LuEu2Ge3 (Fddd)

The starting structure is that of LiBa2Ge3 (Fddd), with Ba replaced by Eu, and Li replaced by Lu.

VASP relaxed the atoms and the lattice in PBE+U, with PBE PAW potentials (Ge_d, Eu, Lu_3), a 520 eV cutoff, Gaussian smearing of 0.1 eV, U = 6 eV on Eu f and 4×4×4 k-points along the computed cell's own vectors. The spins are collinear and spin–orbit coupling is left out, so no moment has an orbital part. An atom's moment is the part within a sphere round it, so the atoms' moments needn't add up to the cell's. In a test, a search of spin orders like the one below ended with antiparallel spins for three in four known antiferromagnets, and with parallel ones for seven in eight ferromagnets.

Computing times, on virtual CPUs of a shared Intel Xeon server
Method | k-points | Work | Runs | Total CPU time
PBE+U (VASP) | 4×4×4 | 1 cell of 24 atoms, relaxed | 5 | 90 h
A total includes any relaxation, mostly from another method's geometry, and further runs for band edges, spin states, other properties or references, whose cells and meshes can differ.

A machine-learned potential finds that the relaxed structure, once disturbed, distorts and gains about 44 meV per atom or more. The atoms moved far, or the cell changed much in shape, as it relaxed. So its bonds may not be those of the starting structure. The PBE+U formation energy is against the pure elements, each relaxed by the same method, and has no fitted corrections. In a test on known compounds, such values lay typically 0.05 eV per atom from measured enthalpies, and over 0.18 in one case of ten. It doesn't show whether the crystal is stable against other compounds.

Property | Method and value
Net spin moment of the 24-atom cell | PBE+U gives 57.23 μB
Formation energy | PBE+U gives −0.399 eV/atom
Volume | PBE+U gives 26.14 Å³ per atom

In PBE+U the state given has parallel spins, and no gap or one of under 0.1 eV. Its spins started with sizes of 7 μB on Eu. The crystal was first relaxed from a start with parallel spins, and two other patterns of signs were then tried at that geometry. The first state is the one given. The nearest other had antiparallel spins that cancel, and lay within 1 meV per atom of Eu of it, above or below. So small a difference leaves the true order open. The relaxation kept the symmetry of the atoms and their starting spins. Any distortions of under 0.02 Å were then averaged out.

The crystal is orthorhombic (Fddd). Its 24-atom cell in extended XYZ format, in Å:
24
Lattice="0 8.3605 8.065 4.6512 0 8.065 4.6512 8.3605 0" pbc="T T T"
Ge 7.064 6.947 7.704
Ge 7.064 9.774 8.426
Ge 2.238 6.947 8.426
Ge 2.238 9.774 7.704
Ge 2.326 1.45 4.032
Ge 2.326 6.91 4.032
Ge 4.651 2.73 8.065
Ge 4.651 13.991 8.065
Ge 4.738 11.127 4.393
Ge 4.738 5.594 11.737
Ge 4.564 11.127 11.737
Ge 4.564 5.594 4.393
Eu 4.651 8.361 6.178
Eu 4.651 8.361 9.952
Eu 6.977 12.541 13.984
Eu 6.977 12.541 10.211
Eu 4.651 8.361 1.943
Eu 4.651 8.361 14.187
Eu 2.326 4.18 2.09
Eu 2.326 4.18 5.975
Lu 4.651 11.224 8.065
Lu 4.651 5.497 8.065
Lu 6.977 9.678 12.097
Lu 6.977 15.404 12.097

Spin moments in μB, in the same order of atoms:
PBE+U: −0.02 −0.02 −0.02 −0.02 −0.03 −0.03 −0.03 −0.03 −0.02 −0.02 −0.02 −0.02 6.75 6.75 6.75 6.75 6.72 6.72 6.72 6.72 0.09 0.09 0.09 0.09